Orthorhombic Sr4AuHg3 from first principles

This crystal was built from Sr4AuZn3 (Pmm2) by replacing Zn by Hg.

Method
Our DFT code relaxed the cell in r2SCAN, with our DFT code's soft PAW datasets, plane waves to 500 eV, Gaussian smearing of 0.1 eV. A copy was also relaxed with the hybrid HSE06 (our DFT code) and PBEsol (our DFT code).

Computing times, on virtual CPUs of a shared AMD EPYC server
Method | k-points | One run
r2SCAN (our DFT code) | 8×8×3 | 2.1 min on 1 CPU
PBEsol (our DFT code) | 8×8×3 | 92 s on 1 CPU
SCAN+rVV10 (VASP) | 8×8×3 | not given
r2SCAN+rVV10 (our DFT code) | 8×8×3 | 73 s on 1 CPU
HSE06 (our DFT code) | 7×7×3 | 67 s on 6 CPUs
HSE12 (our DFT code) | 7×7×3 | 70 s on 6 CPUs
One run is the wall time to compute the 8-atom cell from scratch, at fixed geometry with those k-points, plus any analysis of its bands, orbitals and charges, which differs between methods.

HSE06 tends to make a metal's bands too wide and its moments too large, so a GGA is often nearer to measurement. The density of states is a broadened average over interpolated bands, and can be 20% or more from the value at the Fermi level itself.

Properties
Formation energy (eV/atom): r2SCAN gives −0.614, HSE06 gives −0.564, PBEsol gives −0.587
Volume per atom (Å³): r2SCAN gives 32.48, HSE06 gives 33.45, PBEsol gives 31.22
Bulk modulus (GPa): r2SCAN gives 32, PBEsol gives 32
Density of states at E_F (states/eV per atom): r2SCAN gives 0.79, HSE06 gives 0.64, PBEsol gives 0.83
Shear modulus (GPa): r2SCAN gives 10, PBEsol gives 11
Debye temperature from elasticity (K): r2SCAN gives 125, PBEsol gives 126

It has no band gap in r2SCAN, and the states at the Fermi level are mainly Hg p and Sr d. It has none in HSE06 or HSE12 either. Local-orbital vdW-DF2 in the program SIESTA disagrees on the formation energy, giving −0.781 eV/atom.

Stability
At 0 K, PBEsol finds no imaginary vibration at the zone centre.

Structure
Orthorhombic, Pmm2 (No. 25), with a = 4.418 Å, b = 4.858 Å, c = 12.105 Å
Hg 1b (0, 1/2, 0.5723), 1c (1/2, 0, 0.2280), 1d (1/2, 1/2, 0.0666)
Sr 1a (0, 0, 0.9999), 1b (0, 1/2, 0.2899), 1c (1/2, 0, 0.5143), 1d (1/2, 1/2, 0.7851)
Au 1a (0, 0, 0.7248)